Tetragonal AuAg2AsS4 from first principles

AuAg2AsS4 was derived from AuCu2AsS4 (P-42m; itself made from Cu3AsS4 by substitution) by replacing Cu by Ag.

The geometry is from PBEsol (VASP, 520 eV cutoff) under symmetry constraints. Single-point runs followed with MS2 (GPAW). Values from the machine-learned potential PET-OMat-S follow a separate relaxation.

Computing times, on virtual CPUs of a shared server
Method | k-points | One run
PBEsol (VASP) | 7×7×7 | not given
MS2 (GPAW) | 7×7×7 | 2 min on 6 CPUs
PET-OMat-S | n/a | under 1 s on 1 CPU
One run is the wall time to compute the 8-atom cell from scratch, at fixed geometry with those k-points, plus any analysis of its bands, orbitals and charges, which differs between methods.

A machine-learned potential finds that this structure, once disturbed, distorts and gains at least 8 meV per atom. The density of states is a broadened average over interpolated bands, and can be 20% or more from the value at the Fermi level itself. The orbitals' densities at the program's own Fermi level add up to more than the PBEsol density of states. Two such values in three are over 10% too low, and some by half. The formation energy's elemental references include the S8 molecule.

Method | Formation energy (eV/atom) | Volume per atom (Å³) | Density of states at E_F (states/eV per atom) | Highest phonon at Γ (cm⁻¹)
PBEsol | 0.008 | 21.81 | 0.27 | n/a
PET-OMat-S | −0.005 | 23.12 | n/a | 312
MS2 | n/a | n/a | 0.20 | n/a

It has no band gap in PBEsol, and the states at the Fermi level are mainly S p, Au d and Ag d.

At 0 K, local-orbital WC in the program SIESTA finds a vibration that is very soft or unstable.

{"space_group": "P-42m (No. 111)", "abc_angstrom": [5.539, 5.539, 5.688], "angles": [90, 90, 90], "sites": [["S", "4n", 0.2357, 0.2357, 0.2304], ["Ag", "2f", 0, 0.5, 0.5], ["As", "1a", 0, 0, 0], ["Au", "1d", 0.5, 0.5, 0]]}